NbZr2TiO8 (I-4)

This crystal was built from HfZr2TiO8 (I-4; itself made from ZrO2 by substitution) by replacing Hf by Nb.

Method
PBEsol: plane-wave DFT (VASP), gave the structure
SevenNet-0: machine-learned potential, relaxed for itself

Computing times, on virtual CPUs of a shared server
Method | k-points | One run
PBEsol (VASP) | 9×9×9 | 3 min on 12 CPUs
r2SCAN (VASP) | 9×9×9 | 14 min on 8 CPUs
SevenNet-0 | n/a | under 1 s on 1 CPU
One run is the wall time to compute the 12-atom cell from scratch, at fixed geometry with those k-points, plus any analysis of its bands, orbitals and charges, which differs between methods.

A machine-learned potential finds that this structure, once disturbed, distorts and gains at least 10 meV per atom. The density of states is a broadened average over interpolated bands, and can be 20% or more from the value at the Fermi level itself. The orbitals' densities at the program's own Fermi level add up to more than the PBEsol density of states. Two such values in three are over 10% too low, and some by half.

Structure
The crystal is tetragonal (I-4). Its primitive cell in fractional coordinates:
a, b, c = 6.27, 6.27, 6.27 Å; α, β, γ = 132.99°, 132.99°, 68.67°
O 0.8855 0.4618 0.0297
O 0.1116 0.6584 0.9555
O 0.1443 0.1145 0.5764
O 0.8439 0.8884 0.5468
O 0.4321 0.8557 0.9703
O 0.7029 0.1561 0.0445
O 0.5382 0.5679 0.4236
O 0.3416 0.2971 0.4532
Ti 0 0 0
Zr 0.75 0.25 0.5
Zr 0.5 0.5 0
Nb 0.25 0.75 0.5

Stability
At 0 K, SevenNet-0 finds it unstable against strain.

Properties
Property | Method and value
Formation energy (eV/atom) | PBEsol gives −3.177, SevenNet-0 gives −3.018
Volume per atom (Å³) | PBEsol gives 10.79, SevenNet-0 gives 11.38
Density of states within 0.4 eV of E_F (states/eV per atom) | PBEsol gives 0.38

It has no band gap in PBEsol, and the states at the Fermi level are mainly Nb d and Ti d.